Crystal record: Sb2TaReO8 (I-4)

The starting structure is that of WBiO4 (I4_1/a), with Bi replaced by Sb and W replaced by equal parts of Ta and Re in one ordered arrangement.

Method
Structure relaxed by PBE in the program Quantum ESPRESSO. Also run on that structure: r2SCAN (VASP) and AM05 (VASP). Relaxed separately: the machine-learned potential SevenNet-l3i5.

Computing times, on virtual CPUs of a shared server
Method | k-points | One run
PBE (Quantum ESPRESSO) | 8×8×8 | 5.6 min on 16 CPUs
AM05 (VASP) | 8×8×8 | not given
r2SCAN (VASP) | 8×8×8 | not given
SevenNet-l3i5 | n/a | under 1 s on 1 CPU
One run is the wall time to compute the 12-atom cell from scratch, at fixed geometry with those k-points, plus any analysis of its bands, orbitals and charges, which differs between methods.

A machine-learned potential finds that this structure, once disturbed, distorts and gains at least 84 meV per atom. The density of states is a broadened average over interpolated bands, and can be 20% or more from the value at the Fermi level itself. PBE often misses the gap of magnetic compounds like this one. The spins were started parallel, and another order may lie lower.

Structure
Tetragonal, I-4 (No. 82), with a = 5.290 Å, c = 11.342 Å
O 8g (0.254, 0.172, 0.0865), 8g (0.177, 0.258, 0.3351)
Sb 2d (1/2, 0, 1/4), 2b (0, 0, 1/2)
Ta 2a (0, 0, 0)
Re 2c (0, 1/2, 1/4)

Properties
Property | Method and value
Formation energy (eV/atom) | PBE gives −1.577
Spin moment per atom (μB) | PBE gives 0.06, r2SCAN gives 0.01, AM05 gives 0.00
Volume per atom (Å³) | PBE gives 13.22, SevenNet-l3i5 gives 13.01
Density of states within 0.4 eV of E_F (states/eV per atom) | PBE gives 0.30, r2SCAN gives 0.19, AM05 gives 0.33

It has no band gap in PBE, and the states at the Fermi level are mainly Re d and O p. In GPAW, PBE converged to another spin state.

Stability
At 0 K, SevenNet-l3i5 finds it unstable, with imaginary vibration at the zone centre (down to 101i cm⁻¹).